Relaxed structures: Ca3Au9Sn2

One point defect at a time was put into Ca3Au9Sn2: Au-on-Sn antisite; Au vacancy (next to 4 Au and 4 Sn); He interstitial. The perfect cell has 28 atoms. Its lattice was held, and the atoms relaxed.

Ca3Au9Sn2 (C2/m), relaxed in r2SCAN:
{"group": "C2/m", "cell": {"a": 14.207, "b": 10.425, "c": 4.324, "beta": 107.72}, "sites": [["Au", "2b", 0, 0.5, 0], ["Au", "8j", 0.1458, 0.2979, 0.1458], ["Au", "8j", 0.1525, 0.1282, 0.6524], ["Ca", "2a", 0, 0, 0], ["Ca", "4i", 0.2105, 0.5, 0.7106], ["Sn", "4h", 0, 0.3097, 0.5]]}

Ca3Au9Sn2 (C2/m), relaxed in PBEsol:
{"group": "C2/m", "cell": {"a": 14.1, "b": 10.245, "c": 4.327, "beta": 107.87}, "sites": [["Au", "2b", 0, 0.5, 0], ["Au", "8j", 0.1454, 0.2976, 0.1455], ["Au", "8j", 0.1534, 0.1295, 0.6535], ["Ca", "2a", 0, 0, 0], ["Ca", "4i", 0.2116, 0.5, 0.7114], ["Sn", "4h", 0, 0.3105, 0.5]]}

A neutral Au-on-Sn antisite in Ca3Au9Sn2 (C2/m), 28-atom cell, relaxed in r2SCAN:
28
Lattice="8.6488 0 0 2.1622 -5.2124 -6.7665 2.1622 5.2124 -6.7665" pbc="T T T"
Au 6.499 1.351 -11.482
Au 10.81 -1.363 -11.431
Au 6.487 -1.317 -11.432
Au 10.802 1.314 -11.42
Ca 8.636 0.037 -9.592
Ca 4.336 0.059 -9.542
Au 6.497 -2.122 -8.713
Au 10.799 -2.092 -8.71
Au 6.448 2.13 -8.708
Au 10.847 2.117 -8.682
Sn 8.649 -2.068 -6.766
Sn 4.324 -1.933 -6.766
Au 6.552 0.012 -6.791
Au 4.324 1.972 -6.766
Sn 8.649 2.002 -6.766
Ca 2.188 5.1 -6.755
Ca 6.461 5.1 -6.778
Au 10.746 0.012 -6.742
Au 6.45 2.117 -4.851
Au 2.152 -2.122 -4.82
Au 6.499 -2.092 -4.823
Au 2.201 2.13 -4.825
Ca 4.313 0.059 -3.991
Ca 8.661 0.037 -3.941
Au 6.487 -1.363 -2.102
Au 2.162 -1.317 -2.101
Au 6.496 1.314 -2.113
Au 2.15 1.351 -2.051

A neutral Au-on-Sn antisite in Ca3Au9Sn2 (C2/m), 28-atom cell, relaxed in PBEsol:
28
Lattice="8.6544 0 0 2.1636 -5.1223 -6.71 2.1636 5.1223 -6.71" pbc="T T T"
Au 6.501 1.351 -11.355
Au 10.814 -1.357 -11.317
Au 6.499 -1.3 -11.347
Au 10.808 1.302 -11.305
Ca 8.638 0.038 -9.525
Ca 4.343 0.051 -9.477
Au 6.506 -2.09 -8.652
Au 10.803 -2.061 -8.624
Au 6.446 2.109 -8.62
Au 10.858 2.081 -8.594
Sn 8.654 -2.018 -6.71
Sn 4.327 -1.9 -6.71
Au 6.544 0.007 -6.745
Au 10.765 0.007 -6.675
Au 4.327 1.9 -6.71
Sn 8.654 1.963 -6.71
Ca 2.189 5.021 -6.696
Ca 6.466 5.021 -6.724
Au 2.148 -2.09 -4.768
Au 6.506 -2.061 -4.796
Au 2.208 2.109 -4.8
Au 6.451 2.081 -4.826
Ca 8.671 0.038 -3.895
Ca 4.312 0.051 -3.943
Au 6.495 -1.357 -2.103
Au 2.155 -1.3 -2.073
Au 6.501 1.302 -2.115
Au 2.153 1.351 -2.065

A neutral Au vacancy (next to 4 Au and 4 Sn) in Ca3Au9Sn2 (C2/m), 28-atom cell, relaxed in r2SCAN:
{"group": "C2/m", "cell": {"a": 14.207, "b": 10.425, "c": 8.649, "beta": 107.72}, "sites": [["Au", "2b", 0, 0.5, 0], ["Au", "8j", 0.1358, 0.3104, 0.5681], ["Au", "8j", 0.1452, 0.2928, 0.0725], ["Au", "8j", 0.1515, 0.1294, 0.8206], ["Au", "8j", 0.157, 0.1297, 0.3337], ["Ca", "2a", 0, 0, 0], ["Ca", "2c", 0, 0, 0.5], ["Ca", "4i", 0.2084, 0.5, 0.3493], ["Ca", "4i", 0.2125, 0.5, 0.8608], ["Sn", "8j", 0.0012, 0.3126, 0.251]]}

A neutral Au vacancy (next to 4 Au and 4 Sn) in Ca3Au9Sn2 (C2/m), 28-atom cell, relaxed in PBEsol:
{"group": "C2/m", "cell": {"a": 14.1, "b": 10.245, "c": 8.654, "beta": 107.87}, "sites": [["Au", "2b", 0, 0.5, 0], ["Au", "8j", 0.1344, 0.3129, 0.5675], ["Au", "8j", 0.1444, 0.2915, 0.0718], ["Au", "8j", 0.1524, 0.1311, 0.8191], ["Au", "8j", 0.1584, 0.1315, 0.336], ["Ca", "2a", 0, 0, 0], ["Ca", "2c", 0, 0, 0.5], ["Ca", "4i", 0.2097, 0.5, 0.3488], ["Ca", "4i", 0.215, 0.5, 0.8631], ["Sn", "8j", 0.0013, 0.3147, 0.2513]]}

A neutral He interstitial in Ca3Au9Sn2 (C2/m), 28-atom cell, relaxed in r2SCAN:
29
Lattice="8.6488 0 0 2.1622 -5.2124 -6.7665 2.1622 5.2124 -6.7665" pbc="T T T"
Au 10.887 -1.115 -11.985
Au 6.426 1.226 -11.497
Au 6.538 -1.491 -11.36
Au 10.848 1.499 -11.339
Ca 8.72 -0.104 -9.719
Ca 4.311 -0.019 -9.605
Au 10.842 -2.297 -9.445
Au 6.686 2 -8.771
Au 6.394 -2.057 -8.658
Au 10.874 2.027 -8.602
Au 10.619 -0.47 -7.234
He 10.543 -3.668 -6.885
Ca 6.411 -5.134 -6.776
Ca 2.513 4.741 -6.773
Sn 4.303 -2.036 -6.742
Sn 8.31 -1.935 -6.656
Sn 8.703 1.668 -6.741
Sn 4.361 1.966 -6.72
Au 6.26 0.011 -6.525
Au 2.251 -1.912 -4.775
Au 2.106 2.047 -4.791
Au 6.716 2.166 -4.687
Au 6.357 -2.158 -4.463
Ca 4.393 0.121 -3.869
Ca 8.62 -0.159 -3.775
Au 2.336 -1.472 -2.075
Au 2.164 1.248 -2.035
Au 6.383 1.386 -1.988
Au 6.561 -1.291 -1.739

A neutral He interstitial in Ca3Au9Sn2 (C2/m), 28-atom cell, relaxed in PBEsol:
29
Lattice="8.6544 0 0 2.1636 -5.1223 -6.71 2.1636 5.1223 -6.71" pbc="T T T"
Au 6.411 1.206 -11.354
Au 6.521 -1.508 -11.265
Au 10.864 1.469 -11.297
Ca 8.73 -0.111 -9.668
Ca 4.29 -0.028 -9.562
Au 10.861 -2.246 -9.418
Au 6.665 1.934 -8.652
Au 6.409 -1.991 -8.559
Au 10.822 2.049 -8.605
Au 10.75 -0.413 -7.201
He 10.6 -3.573 -6.869
Ca 6.382 -5.013 -6.709
Sn 4.338 -2.015 -6.652
Sn 8.717 1.585 -6.692
Sn 4.283 1.852 -6.679
Ca 2.526 4.674 -6.708
Sn 8.406 -1.854 -6.613
Au 6.293 -0.01 -6.416
Au 8.717 4.007 -5.255
Au 2.236 -1.861 -4.748
Au 2.078 1.987 -4.747
Au 6.711 2.129 -4.657
Au 6.37 -2.149 -4.349
Ca 4.402 0.114 -3.8
Ca 8.601 -0.176 -3.693
Au 2.33 -1.467 -2.053
Au 2.175 1.247 -2.03
Au 6.406 1.409 -1.978
Au 6.503 -1.247 -1.65
